Relaxed structures: Y2ScIn3N6

In Y2ScIn3N6, every Y atom was replaced by Al, Ga or Bi. Each began in the structure of Y2ScIn3N6, and the atoms and the lattice relaxed within its symmetry.

Al2ScIn3N6 (C2), unstable to distortion according to a learned potential, relaxed in PBEsol (VASP):
{"group": "C2", "cell": {"a": 5.458, "b": 9.469, "c": 5.46, "beta": 110.47}, "sites": [["Al", "2a", 0, 0.5, 0], ["Al", "2b", 0, 0, 0.5], ["In", "2a", 0, 0.1655, 0], ["In", "2a", 0, 0.8327, 0], ["In", "2b", 0, 0.6681, 0.5], ["N", "4c", 0.2463, 0.497, 0.7465], ["N", "4c", 0.2472, 0.3524, 0.2535], ["N", "4c", 0.249, 0.1482, 0.7494], ["Sc", "2b", 0, 0.3384, 0.5]]}

Ga2ScIn3N6 (C2), unstable to distortion according to a learned potential, relaxed in PBEsol (VASP):
{"group": "C2", "cell": {"a": 5.521, "b": 9.532, "c": 5.523, "beta": 110.2}, "sites": [["Ga", "2a", 0, 0.501, 0], ["Ga", "2b", 0, 0.9999, 0.5], ["In", "2a", 0, 0.1644, 0], ["In", "2a", 0, 0.834, 0], ["In", "2b", 0, 0.6668, 0.5], ["N", "4c", 0.2467, 0.4973, 0.7462], ["N", "4c", 0.2479, 0.3465, 0.2527], ["N", "4c", 0.2488, 0.1536, 0.7493], ["Sc", "2b", 0, 0.339, 0.5]]}

Bi2ScIn3N6 (C2), unstable to distortion according to a learned potential, relaxed in PBEsol (VASP):
{"group": "C2", "cell": {"a": 5.91, "b": 10.138, "c": 5.911, "beta": 111.16}, "sites": [["Bi", "2a", 0, 0.5018, 0], ["Bi", "2b", 0, 0.9986, 0.5], ["In", "2a", 0, 0.1668, 0], ["In", "2a", 0, 0.8327, 0], ["In", "2b", 0, 0.6672, 0.5], ["N", "4c", 0.2424, 0.32, 0.2615], ["N", "4c", 0.2456, 0.1837, 0.7494], ["N", "4c", 0.2469, 0.4983, 0.747], ["Sc", "2b", 0, 0.3288, 0.5]]}

Bi2ScIn3N6 (C2), held on the lattice of Y2ScIn3N6, relaxed in r2SCAN (VASP):
{"group": "C2", "cell": {"a": 5.822, "b": 9.923, "c": 5.822, "beta": 110.06}, "sites": [["Bi", "2a", 0, 0.5009, 0], ["Bi", "2b", 0, 0.9997, 0.5], ["In", "2a", 0, 0.1665, 0], ["In", "2a", 0, 0.8327, 0], ["In", "2b", 0, 0.667, 0.5], ["N", "4c", 0.2442, 0.3197, 0.2577], ["N", "4c", 0.2462, 0.1836, 0.7485], ["N", "4c", 0.2466, 0.4981, 0.7468], ["Sc", "2b", 0, 0.3305, 0.5]]}

Bi2ScIn3N6 (C2), held on the lattice of Y2ScIn3N6, relaxed in PBEsol (VASP):
{"group": "C2", "cell": {"a": 5.794, "b": 9.857, "c": 5.793, "beta": 110.03}, "sites": [["Bi", "2a", 0, 0.5012, 0], ["Bi", "2b", 0, 0.0001, 0.5], ["In", "2a", 0, 0.1661, 0], ["In", "2a", 0, 0.8329, 0], ["In", "2b", 0, 0.6669, 0.5], ["N", "4c", 0.2434, 0.3201, 0.2587], ["N", "4c", 0.2455, 0.4975, 0.7456], ["N", "4c", 0.2455, 0.1834, 0.7485], ["Sc", "2b", 0, 0.3309, 0.5]]}
